Relaxed structures: AlGaPBi

In AlGaPBi, every Al atom was replaced by In or Tl. Each began in the structure of AlGaPBi, and the atoms and the lattice relaxed within its symmetry.

AlGaPBi (Cc), relaxed in r2SCAN (our DFT code):
{"group": "Cc", "cell": {"a": 8.36, "b": 8.359, "c": 7.172, "beta": 125.61}, "sites": [["Al", "4a", 0.4761, 0.1004, 0.7502], ["Bi", "4a", 0.3755, 0.3753, 0.5], ["Ga", "4a", 0.0235, 0.1479, 0.7499], ["P", "4a", 0.375, 0.1252, 0]]}

AlGaPBi (Cc), relaxed in r2SCAN+D3(BJ) (our DFT code):
{"group": "Cc", "cell": {"a": 8.319, "b": 8.318, "c": 7.136, "beta": 125.61}, "sites": [["Al", "4a", 0.476, 0.1004, 0.7501], ["Bi", "4a", 0.3755, 0.3753, 0.5], ["Ga", "4a", 0.0236, 0.148, 0.7499], ["P", "4a", 0.3749, 0.1253, 0]]}

AlGaPBi (Cc), relaxed in LC-ωPBE (our DFT code):
{"group": "Cc", "cell": {"a": 8.206, "b": 8.205, "c": 7.06, "beta": 125.52}, "sites": [["Al", "4a", 0.0223, 0.1476, 0.75], ["Bi", "4a", 0.3735, 0.3737, 0.4999], ["Ga", "4a", 0.4781, 0.1035, 0.75], ["P", "4a", 0.3761, 0.1236, 0]]}

AlGaPBi (Cc), relaxed in LDA (CP2K):
{"group": "Cc", "cell": {"a": 8.254, "b": 8.253, "c": 7.092, "beta": 125.58}, "sites": [["Al", "4a", 0.4766, 0.1015, 0.75], ["Bi", "4a", 0.3755, 0.3757, 0.5], ["Ga", "4a", 0.0231, 0.1479, 0.75], ["P", "4a", 0.3748, 0.125, 0]]}

InGaPBi (Cc), relaxed in PBEsol (our DFT code):
{"group": "Cc", "cell": {"a": 8.642, "b": 8.639, "c": 7.307, "beta": 125.24}, "sites": [["Bi", "4a", 0.3616, 0.3618, 0.4995], ["Ga", "4a", 0.4788, 0.099, 0.7511], ["In", "4a", 0.0237, 0.1443, 0.749], ["P", "4a", 0.3859, 0.1134, 0.0004]]}

InGaPBi (Cc), relaxed in HSE06 (our DFT code):
{"group": "Cc", "cell": {"a": 8.67, "b": 8.667, "c": 7.341, "beta": 125.2}, "sites": [["Bi", "4a", 0.3621, 0.3627, 0.4997], ["Ga", "4a", 0.4794, 0.1003, 0.7507], ["In", "4a", 0.023, 0.1442, 0.7493], ["P", "4a", 0.3856, 0.1135, 0.0003]]}

InGaPBi (Cc), relaxed in LC-ωPBE (our DFT code):
{"group": "Cc", "cell": {"a": 8.469, "b": 8.466, "c": 7.197, "beta": 125.07}, "sites": [["Bi", "4a", 0.3619, 0.3634, 0.4998], ["Ga", "4a", 0.4804, 0.1022, 0.7503], ["In", "4a", 0.0222, 0.1439, 0.7498], ["P", "4a", 0.3854, 0.1134, 0.0001]]}

InGaPBi (Cc), relaxed in LDA (CP2K):
{"group": "Cc", "cell": {"a": 8.554, "b": 8.553, "c": 7.251, "beta": 125.19}, "sites": [["Bi", "4a", 0.3619, 0.3625, 0.4998], ["Ga", "4a", 0.4794, 0.1003, 0.7507], ["In", "4a", 0.0228, 0.1441, 0.7493], ["P", "4a", 0.3859, 0.1132, 0.0002]]}

TlGaPBi (Cc), relaxed in PBEsol (our DFT code):
{"group": "Cc", "cell": {"a": 8.765, "b": 8.744, "c": 7.36, "beta": 125.38}, "sites": [["Bi", "4a", 0.3571, 0.3525, 0.4962], ["Ga", "4a", 0.48, 0.0949, 0.7556], ["P", "4a", 0.3904, 0.1113, 0.0034], ["Tl", "4a", 0.0225, 0.1367, 0.7448]]}

TlGaPBi (Cc), relaxed in r2SCAN+D3(BJ) (our DFT code):
{"group": "Cc", "cell": {"a": 8.762, "b": 8.738, "c": 7.349, "beta": 125.31}, "sites": [["Bi", "4a", 0.3567, 0.3533, 0.4963], ["Ga", "4a", 0.4801, 0.0961, 0.7551], ["P", "4a", 0.3908, 0.1102, 0.0034], ["Tl", "4a", 0.0224, 0.1371, 0.7452]]}

TlGaPBi (Cc), relaxed in HSE06 (our DFT code):
{"group": "Cc", "cell": {"a": 8.778, "b": 8.764, "c": 7.394, "beta": 125.2}, "sites": [["Bi", "4a", 0.3581, 0.3561, 0.4979], ["Ga", "4a", 0.4801, 0.0973, 0.7531], ["P", "4a", 0.3895, 0.1112, 0.0019], ["Tl", "4a", 0.0223, 0.1388, 0.7471]]}

TlGaPBi (Cc), relaxed in LDA (CP2K):
{"group": "Cc", "cell": {"a": 8.666, "b": 8.659, "c": 7.3, "beta": 125.2}, "sites": [["Bi", "4a", 0.3576, 0.3561, 0.4982], ["Ga", "4a", 0.4801, 0.098, 0.7526], ["P", "4a", 0.39, 0.1102, 0.0018], ["Tl", "4a", 0.0223, 0.1397, 0.7474]]}
